RuIrGeSi (Cmmm)

The starting structure is that of RuSi (Pm-3m), with 1/2 of the Si replaced by Ge and 1/2 of the Ru replaced by Ir in one ordered arrangement.

Method
Our DFT code relaxed the cell in r2SCAN, with our DFT code's soft PAW datasets, plane waves to 500 eV, Gaussian smearing of 0.1 eV. A copy was also relaxed with the hybrid HSE06 (our DFT code), PBEsol (our DFT code) and the machine-learned potential SevenNet-l3i5.

Computing times, on virtual CPUs of a shared AMD EPYC server
Method | k-points | One run
r2SCAN (our DFT code) | 8×8×14 | 95 s on 1 CPU
r2SCAN (VASP) | 8×8×14 | not given
PBEsol (our DFT code) | 8×8×14 | 63 s on 1 CPU
r2SCAN+SOC (our DFT code) | 8×8×14 | 2.1 min on 2 CPUs
HSE06 (our DFT code) | 7×7×11 | 40 s on 8 CPUs
SevenNet-l3i5 | n/a | under 1 s on 1 CPU
PBEsol+DMFT (w2dynamics) | 12×6×6 | not given
One run is the wall time to compute the 8-atom cell from scratch, at fixed geometry with those k-points, plus any analysis of its bands, orbitals and charges, which differs between methods. DMFT's k-points and times are for primitive cells, which can have fewer atoms, and one run covers its bands and all the iterations of its loop.

HSE06 tends to make a metal's bands too wide and its moments too large, so a GGA is often nearer to measurement. The density of states is a broadened average over interpolated bands, and can be 20% or more from the value at the Fermi level itself.

Structure
The crystal is orthorhombic (Cmmm). Its primitive cell in JSON:
{"lattice_angstrom": [[2.8959, -6.3901, 0.0], [2.8959, 6.3901, 0.0], [0.0, 0.0, 2.9209]], "species": ["Si", "Si", "Ge", "Ge", "Ru", "Ru", "Ir", "Ir"], "fractional": [[0.0, 0.5, 0.5], [0.5, 0.0, 0.5], [0.2504, 0.2504, 0.5], [0.7496, 0.7496, 0.5], [0.1301, 0.8699, 0.0], [0.8699, 0.1301, 0.0], [0.6432, 0.3568, 0.0], [0.3568, 0.6432, 0.0]]}

Stability
At 0 K, PBEsol finds almost no stiffness against one strain.

Properties
Method | Formation energy (eV/atom) | Volume per atom (Å³) | Density of states at E_F (states/eV per atom) | Highest phonon at Γ (cm⁻¹)
r2SCAN | −0.286 | 13.51 | 0.41 | n/a
HSE06 | −0.446 | 13.35 | 0.23 | n/a
PBEsol | −0.372 | 13.40 | 0.47 | 421
SevenNet-l3i5 | −0.344 | 13.96 | n/a | 372

It has no band gap in r2SCAN, and the states at the Fermi level are mainly Ru d and Ir d. It has none in HSE06 either. Dynamical mean-field theory (PBEsol+DMFT in w2dynamics; U = 4.7 eV and J = 0.62 eV on Ru d) describes the paramagnet at 600 K. Such results depend on U and J. The paramagnet is a Fermi liquid. It has a mass enhancement of 1.1 and no large unscreened d moment.